Relaxed structures: LaPtPdIn2

Shear strain was applied to LaPtPdIn2 between [110] and [001]. The strain is the decrease of the right angle between them, in hundredths of a radian. Indices refer to the conventional cell of the ordered crystal (P4/nmm). Only the atoms relaxed in the strained cells.

LaPtPdIn2 (P4/nmm), relaxed in r2SCAN (VASP) (doubtful: it relaxed to a cell whose proportions differ from the given one's by over 8%):
{"group": "P4/nmm", "origin": 2, "cell": {"a": 4.502, "c": 11.282}, "sites": [["In", "2b", 0.25, 0.75, 0.5], ["In", "2c", 0.25, 0.25, 0.1256], ["La", "2c", 0.25, 0.25, 0.7432], ["Pd", "2a", 0.25, 0.75, 0], ["Pt", "2c", 0.25, 0.25, 0.3596]]}

LaPtPdIn2 (P4/nmm), +0.75% shear strain between [110] and [001], relaxed in PBEsol (VASP):
{"group": "C2/m", "cell": {"a": 6.026, "b": 6.026, "c": 12.131, "beta": 90.43}, "sites": [["In", "4h", 0, 0.25, 0.5], ["In", "4i", 0.2492, 0.5, 0.1309], ["La", "4i", 0.2495, 0, 0.2616], ["Pd", "4g", 0, 0.248, 0], ["Pt", "4i", 0.2482, 0.5, 0.3505]]}

LaPtPdIn2 (P4/nmm), +0.75% shear strain between [110] and [001], relaxed in r2SCAN (VASP) (doubtful: it relaxed to a cell whose proportions differ from the given one's by over 8%):
{"group": "C2/m", "cell": {"a": 6.368, "b": 6.368, "c": 11.281, "beta": 90.43}, "sites": [["In", "4h", 0, 0.2524, 0.5], ["In", "4i", 0.232, 0.5, 0.1252], ["La", "4i", 0.236, 0, 0.2565], ["Pd", "4g", 0, 0.2312, 0], ["Pt", "4i", 0.2482, 0, 0.6406]]}

LaPtPdIn2 (P4/nmm), +1.5% shear strain between [110] and [001], relaxed in PBEsol (VASP):
{"group": "C2/m", "cell": {"a": 6.026, "b": 6.026, "c": 12.131, "beta": 90.86}, "sites": [["In", "4h", 0, 0.25, 0.5], ["In", "4i", 0.2484, 0.5, 0.1308], ["La", "4i", 0.249, 0, 0.2615], ["Pd", "4g", 0, 0.2461, 0], ["Pt", "4i", 0.2465, 0.5, 0.3505]]}

LaPtPdIn2 (P4/nmm), +1.5% shear strain between [110] and [001], relaxed in r2SCAN (VASP) (doubtful: it relaxed to a cell whose proportions differ from the given one's by over 8%):
{"group": "C2/m", "cell": {"a": 6.368, "b": 6.368, "c": 11.281, "beta": 90.87}, "sites": [["In", "4h", 0, 0.2516, 0.5], ["In", "4i", 0.2319, 0.5, 0.1251], ["La", "4i", 0.2366, 0, 0.2564], ["Pd", "4g", 0, 0.2298, 0], ["Pt", "4i", 0.2488, 0.5, 0.3594]]}

LaPtPdIn2 (P4/nmm), +2.25% shear strain between [110] and [001], relaxed in PBEsol (VASP) (doubtful):
{"group": "C2/m", "cell": {"a": 6.026, "b": 6.026, "c": 12.131, "beta": 91.29}, "sites": [["In", "4h", 0, 0.25, 0.5], ["In", "4i", 0.2473, 0.5, 0.1308], ["La", "4i", 0.2483, 0, 0.2616], ["Pd", "4g", 0, 0.244, 0], ["Pt", "4i", 0.2446, 0.5, 0.3504]]}

LaPtPdIn2 (P4/nmm), +2.25% shear strain between [110] and [001], relaxed in r2SCAN (VASP) (doubtful: it relaxed to a cell whose proportions differ from the given one's by over 8%):
{"group": "C2/m", "cell": {"a": 6.368, "b": 6.368, "c": 11.282, "beta": 91.3}, "sites": [["In", "4h", 0, 0.2509, 0.5], ["In", "4i", 0.2316, 0.5, 0.125], ["La", "4i", 0.2372, 0, 0.2565], ["Pd", "4g", 0, 0.2282, 0], ["Pt", "4i", 0.246, 0.5, 0.3593]]}
